Orthorhombic Ta2Ga5Co from first principles

This crystal was modelled from TaNi3 (I4/mmm) by replacing Ni by Co, then replacing 83.3% of the Co by Ga in an ordered pattern.

We optimised the atoms and lattice with plane-wave r2SCAN, keeping the symmetry. For comparison we relaxed it with PBEsol and the machine-learned potential MACE-MPA-0.

Computing times, on virtual CPUs of a shared Intel Xeon server
Method | k-points | One run
r2SCAN | 8×8×7 | 5.5 min on 2 CPUs
PBEsol | 8×8×7 | 3.1 min on 2 CPUs
r2SCAN (second run) | 8×8×7 | 4.4 min on 2 CPUs
MACE-MPA-0 | n/a | under 1 s on 1 CPU
PBEsol+DMFT (w2dynamics) | 8×8×6 | not given
One run is the wall time to compute the 8-atom cell from scratch, at fixed geometry with those k-points, plus any analysis of its bands, orbitals and charges, which differs between methods. DMFT's k-points and times are for primitive cells, which can have fewer atoms, and one run covers its bands and all the iterations of its loop.

r2SCAN tends to overstate a metal's moments. Bulk Ta2Ga5Co was computed with parallel spins. At its relaxed geometry under PBEsol, the lower of two antiparallel starts ends within 15 meV per magnetic atom, so the true order is left open. That test may not hold for r2SCAN, which finds much larger moments.

The crystal is orthorhombic (C222). Its primitive cell in extended XYZ format, in Å:
8
Lattice="-1.8752 1.8752 -4.3011 1.8752 -1.8752 -4.3011 -3.7635 -3.7635 0" pbc="T T T"
Ga -0.054 -0.054 -4.301
Ga -1.828 -1.828 0
Ga -1.885 -3.76 -2.151
Ga -1.878 -0.003 -2.151
Ga -3.76 -1.885 -2.151
Co -0.003 -1.878 -2.151
Ta -3.735 -3.735 0
Ta -1.91 -1.91 -4.301

Property | r2SCAN | PBEsol | MACE-MPA-0
Formation energy (eV/atom) | −0.139 | −0.158 | −0.145
Spin moment per atom (μB) | 0.25 | 0.11 | n/a
Volume per atom (Å³) | 15.18 | 14.81 | 15.13
Bulk modulus (GPa) | n/a | 155 | 155

It has no band gap in r2SCAN, and the states at the Fermi level are mainly Ta d, Co d and Ga p. Dynamical mean-field theory (PBEsol+DMFT in w2dynamics; U = 7.3 eV and J = 0.88 eV on Co d) describes the paramagnet at 600 K. Such results depend on U and J. The paramagnet is a Fermi liquid. It has a mass enhancement of 1.7 and unscreened d moments of up to 0.8 μB.

At 0 K, r2SCAN finds no imaginary vibration at the zone centre. Its r2SCAN energy of mixing from TaCo3 and TaGa3 in the I4/mmm structure is +38 meV/atom.